Relaxed structures: BaF2

In BaF2, one Ba atom in 8 was replaced by Y, La or Pb. All runs used one cell of 24 atoms, in which the atoms and the lattice relaxed.

BaF2 (Fm-3m), relaxed in vdW-DF-C09 (SIESTA):
{"group": "Fm-3m", "cell": {"a": 6.148}, "sites": [["Ba", "4a", 0, 0, 0], ["F", "8c", 0.25, 0.25, 0.25]]}

Y substituting for Ba in BaF2 (Fm-3m), 1 in 8, spin-polarized, relaxed in r2SCAN (VASP):
{"group": "Fm-3m", "cell": {"a": 12.21}, "sites": [["Ba", "4b", 0, 0, 0.5], ["Ba", "24d", 0, 0.25, 0.25], ["F", "32f", 0.1098, 0.1098, 0.1098], ["F", "32f", 0.1239, 0.1239, 0.3761], ["Y", "4a", 0, 0, 0]]}

Y substituting for Ba in BaF2 (Fm-3m), 1 in 8, spin-polarized, relaxed in vdW-DF-C09 (SIESTA):
{"group": "Fm-3m", "cell": {"a": 12.146}, "sites": [["Ba", "4b", 0, 0, 0.5], ["Ba", "24d", 0, 0.25, 0.25], ["F", "32f", 0.1103, 0.1103, 0.1103], ["F", "32f", 0.1241, 0.1241, 0.3759], ["Y", "4a", 0, 0, 0]]}

La substituting for Ba in BaF2 (Fm-3m), 1 in 8, spin-polarized, relaxed in r2SCAN (VASP):
{"group": "Fm-3m", "cell": {"a": 12.312}, "sites": [["Ba", "4b", 0, 0, 0.5], ["Ba", "24d", 0, 0.25, 0.25], ["F", "32f", 0.1146, 0.1146, 0.1146], ["F", "32f", 0.1237, 0.1237, 0.3763], ["La", "4a", 0, 0, 0]]}

Pb substituting for Ba in BaF2 (Fm-3m), 1 in 8, relaxed in r2SCAN (VASP):
{"group": "Fm-3m", "cell": {"a": 12.306}, "sites": [["Ba", "4b", 0, 0, 0.5], ["Ba", "24d", 0, 0.25, 0.25], ["F", "32f", 0.1222, 0.1222, 0.1222], ["F", "32f", 0.1254, 0.1254, 0.3746], ["Pb", "4a", 0, 0, 0]]}

Pb substituting for Ba in BaF2 (Fm-3m), 1 in 8, relaxed in PBEsol (GPAW):
{"group": "Fm-3m", "cell": {"a": 12.258}, "sites": [["Ba", "4b", 0, 0, 0.5], ["Ba", "24d", 0, 0.25, 0.25], ["F", "32f", 0.1221, 0.1221, 0.1221], ["F", "32f", 0.1254, 0.1254, 0.3746], ["Pb", "4a", 0, 0, 0]]}

Pb substituting for Ba in BaF2 (Fm-3m), 1 in 8, relaxed in vdW-DF-C09 (SIESTA):
{"group": "Fm-3m", "cell": {"a": 12.237}, "sites": [["Ba", "4b", 0, 0, 0.5], ["Ba", "24d", 0, 0.25, 0.25], ["F", "32f", 0.1225, 0.1225, 0.1225], ["F", "32f", 0.1253, 0.1253, 0.3747], ["Pb", "4a", 0, 0, 0]]}
